Relaxed structures: KAgF6

In KAgF6, one Ag atom in 4 was replaced by Cd, Au or Hg. All runs used one cell of 32 atoms, in which the atoms and the lattice relaxed.

KAgF6 (R-3m), relaxed in r2SCAN (VASP):
{"group": "R-3m", "cell": {"a": 7.542, "c": 7.136}, "sites": [["Ag", "3b", 0, 0, 0.5], ["F", "18h", 0.1011, 0.5505, 0.3265], ["K", "3a", 0, 0, 0]]}

KAgF6 (R-3m), relaxed in PBEsol (Quantum ESPRESSO):
{"group": "R-3m", "cell": {"a": 7.673, "c": 7.21}, "sites": [["Ag", "3b", 0, 0, 0.5], ["F", "18h", 0.1047, 0.5524, 0.3256], ["K", "3a", 0, 0, 0]]}

Cd substituting for Ag in KAgF6 (R-3m), 1 in 4, spin-polarized, relaxed in r2SCAN (VASP) (doubtful: two programs disagree under PBEsol):
{"group": "R-3m", "cell": {"a": 7.538, "c": 28.916}, "sites": [["Ag", "3b", 0, 0, 0.5], ["Ag", "6c", 0, 0, 0.2506], ["Cd", "3a", 0, 0, 0], ["F", "18h", 0.0875, 0.5437, 0.7116], ["F", "18h", 0.1005, 0.5503, 0.206], ["F", "18h", 0.101, 0.5505, 0.9569], ["F", "18h", 0.1016, 0.5508, 0.4556], ["K", "6c", 0, 0, 0.1255], ["K", "6c", 0, 0, 0.3764]]}

Cd substituting for Ag in KAgF6 (R-3m), 1 in 4, spin-polarized, relaxed in PBEsol (Quantum ESPRESSO) (doubtful: two programs disagree under PBEsol):
{"group": "R-3m", "cell": {"a": 7.637, "c": 29.183}, "sites": [["Ag", "3a", 0, 0, 0], ["Ag", "6c", 0, 0, 0.2499], ["Cd", "3b", 0, 0, 0.5], ["F", "18h", 0.0911, 0.5455, 0.2107], ["F", "18h", 0.1034, 0.5517, 0.7059], ["F", "18h", 0.1036, 0.5518, 0.4561], ["F", "18h", 0.1043, 0.5521, 0.9558], ["K", "6c", 0, 0, 0.1235], ["K", "6c", 0, 0, 0.3755]]}

Au substituting for Ag in KAgF6 (R-3m), 1 in 4, relaxed in r2SCAN (VASP):
{"group": "R-3m", "cell": {"a": 7.548, "c": 28.637}, "sites": [["Ag", "3a", 0, 0, 0], ["Ag", "6c", 0, 0, 0.2496], ["Au", "3b", 0, 0, 0.5], ["F", "18h", 0.0994, 0.5497, 0.2072], ["F", "18h", 0.1012, 0.5506, 0.7064], ["F", "18h", 0.1013, 0.5506, 0.9561], ["F", "18h", 0.1015, 0.5508, 0.457], ["K", "6c", 0, 0, 0.1245], ["K", "6c", 0, 0, 0.3743]]}

Au substituting for Ag in KAgF6 (R-3m), 1 in 4, relaxed in PBEsol (Quantum ESPRESSO):
{"group": "R-3m", "cell": {"a": 7.688, "c": 28.935}, "sites": [["Ag", "3b", 0, 0, 0.5], ["Ag", "6c", 0, 0, 0.2504], ["Au", "3a", 0, 0, 0], ["F", "18h", 0.1036, 0.5518, 0.7068], ["F", "18h", 0.1051, 0.5525, 0.2062], ["F", "18h", 0.1052, 0.5526, 0.4559], ["F", "18h", 0.1053, 0.5527, 0.9567], ["K", "6c", 0, 0, 0.1258], ["K", "6c", 0, 0, 0.3754]]}

Hg substituting for Ag in KAgF6 (R-3m), 1 in 4, spin-polarized, relaxed in r2SCAN (VASP) (doubtful: two programs disagree under PBEsol):
{"group": "R-3m", "cell": {"a": 7.574, "c": 28.647}, "sites": [["Ag", "3b", 0, 0, 0.5], ["Ag", "6c", 0, 0, 0.2509], ["F", "18h", 0.0923, 0.5462, 0.7101], ["F", "18h", 0.1015, 0.5508, 0.2064], ["F", "18h", 0.1021, 0.551, 0.4556], ["F", "18h", 0.1024, 0.5512, 0.9575], ["Hg", "3a", 0, 0, 0], ["K", "6c", 0, 0, 0.1265], ["K", "6c", 0, 0, 0.3759]]}

Hg substituting for Ag in KAgF6 (R-3m), 1 in 4, spin-polarized, relaxed in PBEsol (Quantum ESPRESSO) (doubtful: two programs disagree under PBEsol):
{"group": "R-3m", "cell": {"a": 7.706, "c": 28.9}, "sites": [["Ag", "3a", 0, 0, 0], ["Ag", "6c", 0, 0, 0.2493], ["F", "18h", 0.0983, 0.5492, 0.2091], ["F", "18h", 0.1053, 0.5526, 0.7063], ["F", "18h", 0.1058, 0.5529, 0.9556], ["F", "18h", 0.1059, 0.5529, 0.4571], ["Hg", "3b", 0, 0, 0.5], ["K", "6c", 0, 0, 0.1241], ["K", "6c", 0, 0, 0.3735]]}
